Relaxed structures: InGaAl2O6

One point defect at a time was put into InGaAl2O6: Al vacancy (site 2 of 2); In-on-Ga antisite. The perfect cell has 40 atoms. Its lattice was held, and the atoms relaxed.

A neutral Al vacancy (site 2 of 2) in InGaAl2O6 (R3), 40-atom cell, spin-polarized, relaxed in PBE (VASP):
{"group": "R3", "cell": {"a": 10.166, "c": 13.579}, "sites": [["Al", "3a", 0, 0, 0.1517], ["Al", "9b", 0, 0.4976, 0.3517], ["Al", "9b", 0.1686, 0.8305, 0.4782], ["Ga", "3a", 0, 0, 0.6504], ["Ga", "9b", 0.1723, 0.3476, 0.9828], ["In", "3a", 0, 0, 0.8679], ["In", "9b", 0.1657, 0.8273, 0.1972], ["O", "9b", 0.0003, 0.8403, 0.7476], ["O", "9b", 0.002, 0.3261, 0.41], ["O", "9b", 0.0371, 0.185, 0.5827], ["O", "9b", 0.0384, 0.6841, 0.5875], ["O", "9b", 0.1395, 0.6716, 0.0817], ["O", "9b", 0.1468, 0.4655, 0.5856], ["O", "9b", 0.1546, 0.0175, 0.2378], ["O", "9b", 0.1658, 0.1593, 0.0832]]}

A neutral In-on-Ga antisite in InGaAl2O6 (R3), 40-atom cell, relaxed in PBE (VASP):
{"group": "R3", "cell": {"a": 10.166, "c": 13.579}, "sites": [["Al", "3a", 0, 0, 0.1457], ["Al", "3a", 0, 0, 0.3522], ["Al", "9b", 0.0001, 0.4987, 0.1446], ["Al", "9b", 0.1693, 0.8305, 0.685], ["Ga", "9b", 0.1665, 0.334, 0.9811], ["In", "3a", 0, 0, 0.6462], ["In", "3a", 0, 0, 0.8632], ["In", "9b", 0.0038, 0.5034, 0.8608], ["O", "9b", 0.0034, 0.335, 0.0789], ["O", "9b", 0.0054, 0.8386, 0.0805], ["O", "9b", 0.0336, 0.6852, 0.5864], ["O", "9b", 0.0363, 0.1988, 0.5801], ["O", "9b", 0.1477, 0.0167, 0.2513], ["O", "9b", 0.1529, 0.4699, 0.5851], ["O", "9b", 0.1634, 0.6668, 0.4163], ["O", "9b", 0.1645, 0.6686, 0.0807]]}
